Relaxed structures: In2Ga2PSb3

In In2Ga2PSb3, a fraction x of the In atoms was replaced by Al. Every composition used one cell of 8 atoms with 2 of these sites, and the atoms and the lattice relaxed.

In2Ga2PSb3 (Amm2), relaxed in LDA (CP2K):
{"group": "Amm2", "cell": {"a": 4.298, "b": 8.652, "c": 12.246}, "sites": [["Ga", "2a", 0, 0, 0.5116], ["Ga", "2a", 0, 0, 0.9997], ["In", "4e", 0.5, 0.2346, 0.7432], ["P", "2b", 0.5, 0, 0.6155], ["Sb", "2b", 0.5, 0, 0.1185], ["Sb", "4d", 0, 0.2496, 0.3842]]}

AlInGa2PSb3 (Pm), relaxed in PBEsol (VASP):
{"group": "Pm", "cell": {"a": 7.412, "b": 4.282, "c": 7.454, "beta": 109.39}, "sites": [["Al", "1b", 0.9737, 0.5, 0.4884], ["Ga", "1a", 0.0035, 0, 0.0017], ["Ga", "1a", 0.5125, 0, 0.4888], ["In", "1b", 0.5093, 0.5, 0.0246], ["P", "1b", 0.6275, 0.5, 0.3894], ["Sb", "1a", 0.1248, 0, 0.3741], ["Sb", "1a", 0.6343, 0, 0.8655], ["Sb", "1b", 0.1143, 0.5, 0.8674]]}

AlInGa2PSb3 (Pm), relaxed in LDA (CP2K):
{"group": "Pm", "cell": {"a": 7.351, "b": 4.245, "c": 7.387, "beta": 109.41}, "sites": [["Al", "1b", 0.9757, 0.5, 0.489], ["Ga", "1a", 0.0027, 0, 0.0013], ["Ga", "1a", 0.5121, 0, 0.4891], ["In", "1b", 0.5085, 0.5, 0.0239], ["P", "1b", 0.6286, 0.5, 0.3897], ["Sb", "1a", 0.1245, 0, 0.3739], ["Sb", "1a", 0.634, 0, 0.8656], ["Sb", "1b", 0.1138, 0.5, 0.8674]]}
